Relaxed structures: In2GaAlN4

The Al and In atoms of In2GaAlN4 were arranged in different patterns on the sites that they share. All patterns used one cell of 16 atoms with 6 of these sites, and the atoms and the lattice relaxed.

In2GaAlN4 (P3m1), P3m1 order with 20% unlike pairs, relaxed in PBEsol (VASP):
{"group": "P3m1", "cell": {"a": 3.333, "c": 10.94}, "sites": [["Al", "1c", "2/3", "1/3", 0.5125], ["Ga", "1a", 0, 0, 0.7398], ["In", "1a", 0, 0, 0.2641], ["In", "1c", "2/3", "1/3", 0.9912], ["N", "1a", 0, 0, 0.4638], ["N", "1a", 0, 0, 0.9157], ["N", "1c", "2/3", "1/3", 0.187], ["N", "1c", "2/3", "1/3", 0.685]]}

In2GaAlN4 (P3m1), P3m1 order with 40% unlike pairs, relaxed in PBEsol (VASP):
{"group": "P3m1", "cell": {"a": 3.331, "c": 10.95}, "sites": [["Al", "1a", 0, 0, 0.2522], ["Ga", "1a", 0, 0, 0.7521], ["In", "1c", "2/3", "1/3", 0.0042], ["In", "1c", "2/3", "1/3", 0.4997], ["N", "1a", 0, 0, 0.4227], ["N", "1a", 0, 0, 0.9276], ["N", "1c", "2/3", "1/3", 0.2031], ["N", "1c", "2/3", "1/3", 0.6978]]}

In2GaAlN4 (P3m1), P3m1 order with 30% unlike pairs, relaxed in PBEsol (VASP):
{"group": "P3m1", "cell": {"a": 3.332, "c": 21.89}, "sites": [["Al", "1a", 0, 0, 0.877], ["Al", "1b", "1/3", "2/3", 0.2407], ["Ga", "1a", 0, 0, 0.127], ["Ga", "1a", 0, 0, 0.6271], ["In", "1a", 0, 0, 0.3648], ["In", "1b", "1/3", "2/3", 0.001], ["In", "1b", "1/3", "2/3", 0.5013], ["In", "1b", "1/3", "2/3", 0.7533], ["N", "1a", 0, 0, 0.0392], ["N", "1a", 0, 0, 0.2651], ["N", "1a", 0, 0, 0.5392], ["N", "1a", 0, 0, 0.7916], ["N", "1b", "1/3", "2/3", 0.1545], ["N", "1b", "1/3", "2/3", 0.4035], ["N", "1b", "1/3", "2/3", 0.6541], ["N", "1b", "1/3", "2/3", 0.9014]]}

In2GaAlN4 (P3m1), P3m1 order with 10% unlike pairs, relaxed in PBEsol (VASP):
{"group": "P3m1", "cell": {"a": 3.336, "c": 21.837}, "sites": [["Al", "1a", 0, 0, 0.3837], ["Al", "1b", "1/3", "2/3", 0.4945], ["Ga", "1a", 0, 0, 0.1335], ["Ga", "1a", 0, 0, 0.608], ["In", "1a", 0, 0, 0.8712], ["In", "1b", "1/3", "2/3", 0.0076], ["In", "1b", "1/3", "2/3", 0.2599], ["In", "1b", "1/3", "2/3", 0.7346], ["N", "1a", 0, 0, 0.0452], ["N", "1a", 0, 0, 0.298], ["N", "1a", 0, 0, 0.5187], ["N", "1a", 0, 0, 0.7729], ["N", "1b", "1/3", "2/3", 0.1603], ["N", "1b", "1/3", "2/3", 0.4084], ["N", "1b", "1/3", "2/3", 0.6349], ["N", "1b", "1/3", "2/3", 0.9094]]}
